Relaxed structures: Pd3Rh3SbBi5

A uniaxial stress strained Pd3Rh3SbBi5 along [010]. Positive strain is tensile. Indices refer to the conventional cell of the ordered crystal (Cm). The atoms and the rest of the lattice relaxed, so that the only stress is the imposed one.

Pd3Rh3SbBi5 (Cm), -1.2% uniaxial strain along [010], relaxed in PBE (VASP):
{"group": "Cm", "cell": {"a": 13.621, "b": 4.196, "c": 9.291, "beta": 94.79}, "sites": [["Bi", "2a", 0.0203, 0, 0.3046], ["Bi", "2a", 0.134, 0.5, 0.0291], ["Bi", "2a", 0.1967, 0.5, 0.6346], ["Bi", "2a", 0.3127, 0, 0.3596], ["Bi", "2a", 0.3612, 0, 0.978], ["Pd", "2a", 0.1649, 0.5, 0.3327], ["Pd", "2a", 0.1651, 0, 0.8274], ["Pd", "2a", 0.3389, 0, 0.673], ["Rh", "2a", 0.0037, 0.5, 0.5149], ["Rh", "2a", 0.3294, 0.5, 0.1635], ["Rh", "2a", 0.4961, 0.5, 0.9888], ["Sb", "2a", 0.4768, 0.5, 0.6937]]}

Pd3Rh3SbBi5 (Cm), +1.2% uniaxial strain along [010], relaxed in PBE (VASP):
{"group": "Cm", "cell": {"a": 13.507, "b": 4.298, "c": 9.202, "beta": 95.16}, "sites": [["Bi", "2a", 0.022, 0, 0.3078], ["Bi", "2a", 0.1327, 0.5, 0.0261], ["Bi", "2a", 0.1982, 0.5, 0.6377], ["Bi", "2a", 0.3113, 0, 0.3565], ["Bi", "2a", 0.3627, 0, 0.9811], ["Pd", "2a", 0.1649, 0.5, 0.3328], ["Pd", "2a", 0.165, 0, 0.8272], ["Pd", "2a", 0.3389, 0, 0.6733], ["Rh", "2a", 0.0034, 0.5, 0.5147], ["Rh", "2a", 0.3298, 0.5, 0.1634], ["Rh", "2a", 0.4959, 0.5, 0.9885], ["Sb", "2a", 0.4753, 0.5, 0.6909]]}

Pd3Rh3SbBi5 (Cm), +2.4% uniaxial strain along [010], relaxed in PBE (VASP):
{"group": "Cm", "cell": {"a": 13.454, "b": 4.349, "c": 9.161, "beta": 95.31}, "sites": [["Bi", "2a", 0.0227, 0, 0.3092], ["Bi", "2a", 0.1319, 0.5, 0.0249], ["Bi", "2a", 0.199, 0.5, 0.6392], ["Bi", "2a", 0.3107, 0, 0.3552], ["Bi", "2a", 0.3632, 0, 0.9825], ["Pd", "2a", 0.1649, 0, 0.8271], ["Pd", "2a", 0.165, 0.5, 0.3329], ["Pd", "2a", 0.3389, 0, 0.6735], ["Rh", "2a", 0.0035, 0.5, 0.5148], ["Rh", "2a", 0.3299, 0.5, 0.1629], ["Rh", "2a", 0.4956, 0.5, 0.9882], ["Sb", "2a", 0.4747, 0.5, 0.6896]]}

Pd3Rh3SbBi5 (Cm), +2.4% uniaxial strain along [010], other dimensions held, relaxed in PBE (VASP):
{"group": "Cm", "cell": {"a": 13.561, "b": 4.349, "c": 9.246, "beta": 94.96}, "sites": [["Bi", "2a", 0.022, 0, 0.3085], ["Bi", "2a", 0.1324, 0.5, 0.0259], ["Bi", "2a", 0.1981, 0.5, 0.6378], ["Bi", "2a", 0.3116, 0, 0.3555], ["Bi", "2a", 0.3631, 0, 0.9815], ["Pd", "2a", 0.1647, 0, 0.8267], ["Pd", "2a", 0.1649, 0.5, 0.3328], ["Pd", "2a", 0.3386, 0, 0.6732], ["Rh", "2a", 0.0035, 0.5, 0.5156], ["Rh", "2a", 0.33, 0.5, 0.1631], ["Rh", "2a", 0.4958, 0.5, 0.9883], ["Sb", "2a", 0.4752, 0.5, 0.6909]]}
